Relaxed structures: HfTaNb2O8

In HfTaNb2O8, every Nb atom was replaced by Ti, V or Mo. Each began in the structure of HfTaNb2O8, and the atoms and the lattice relaxed within its symmetry.

HfTaNb2O8 (C2/m), unstable to distortion according to a learned potential, relaxed in PBEsol (VASP):
{"group": "C2/m", "cell": {"a": 9.748, "b": 6.042, "c": 4.845, "beta": 90.78}, "sites": [["Hf", "2a", 0, 0, 0], ["Nb", "4f", 0.25, 0.25, 0.5], ["O", "4i", 0.1476, 0.5, 0.712], ["O", "4i", 0.1486, 0, 0.7029], ["O", "8j", 0.0995, 0.2594, 0.2039], ["Ta", "2b", 0, 0.5, 0]]}

HfTaTi2O8 (C2/m), spin-polarized, relaxed in r2SCAN (VASP):
{"group": "C2/m", "cell": {"a": 9.417, "b": 6.171, "c": 4.703, "beta": 90.64}, "sites": [["Hf", "2a", 0, 0, 0], ["O", "4i", 0.1539, 0.5, 0.3], ["O", "4i", 0.1543, 0, 0.3168], ["O", "8j", 0.0978, 0.2593, 0.8031], ["Ta", "2b", 0, 0.5, 0], ["Ti", "4f", 0.25, 0.25, 0.5]]}

HfTaTi2O8 (C2/m), spin-polarized, relaxed in PBEsol (VASP):
{"group": "C2/m", "cell": {"a": 9.405, "b": 6.122, "c": 4.693, "beta": 90.38}, "sites": [["Hf", "2a", 0, 0, 0], ["O", "4i", 0.1538, 0, 0.315], ["O", "4i", 0.154, 0.5, 0.2987], ["O", "8j", 0.0989, 0.2594, 0.7997], ["Ta", "2b", 0, 0.5, 0], ["Ti", "4f", 0.25, 0.25, 0.5]]}

HfTaV2O8 (C2/m), spin-polarized, unstable to distortion according to a learned potential, relaxed in PBEsol (VASP):
{"group": "C2/m", "cell": {"a": 9.283, "b": 6.112, "c": 4.644, "beta": 90.38}, "sites": [["Hf", "2a", 0, 0, 0], ["O", "4i", 0.1553, 0, 0.3203], ["O", "4i", 0.1555, 0.5, 0.3021], ["O", "8j", 0.1, 0.2595, 0.7992], ["Ta", "2b", 0, 0.5, 0], ["V", "4f", 0.25, 0.25, 0.5]]}

HfTaMo2O8 (C2/m), spin-polarized, unstable to distortion according to a learned potential, relaxed in PBEsol (VASP):
{"group": "C2/m", "cell": {"a": 9.434, "b": 6.342, "c": 4.715, "beta": 90.35}, "sites": [["Hf", "2a", 0, 0, 0], ["Mo", "4f", 0.25, 0.25, 0.5], ["O", "4i", 0.1525, 0, 0.3126], ["O", "4i", 0.1525, 0.5, 0.2979], ["O", "8j", 0.0966, 0.26, 0.806], ["Ta", "2b", 0, 0.5, 0]]}

HfTaTi2O8 (C2/m), held on the lattice of HfTaNb2O8, spin-polarized, relaxed in r2SCAN (VASP):
{"group": "C2/m", "cell": {"a": 9.763, "b": 6.092, "c": 4.849, "beta": 90.85}, "sites": [["Hf", "2a", 0, 0, 0], ["O", "4i", 0.1527, 0.5, 0.7014], ["O", "4i", 0.1552, 0, 0.6842], ["O", "8j", 0.0968, 0.259, 0.1959], ["Ta", "2b", 0, 0.5, 0], ["Ti", "4f", 0.25, 0.25, 0.5]]}

HfTaTi2O8 (C2/m), held on the lattice of HfTaNb2O8, spin-polarized, relaxed in PBEsol (VASP):
{"group": "C2/m", "cell": {"a": 9.748, "b": 6.042, "c": 4.845, "beta": 90.78}, "sites": [["Hf", "2a", 0, 0, 0], ["O", "4i", 0.1524, 0.5, 0.7023], ["O", "4i", 0.1542, 0, 0.6866], ["O", "8j", 0.0983, 0.2593, 0.1989], ["Ta", "2b", 0, 0.5, 0], ["Ti", "4f", 0.25, 0.25, 0.5]]}
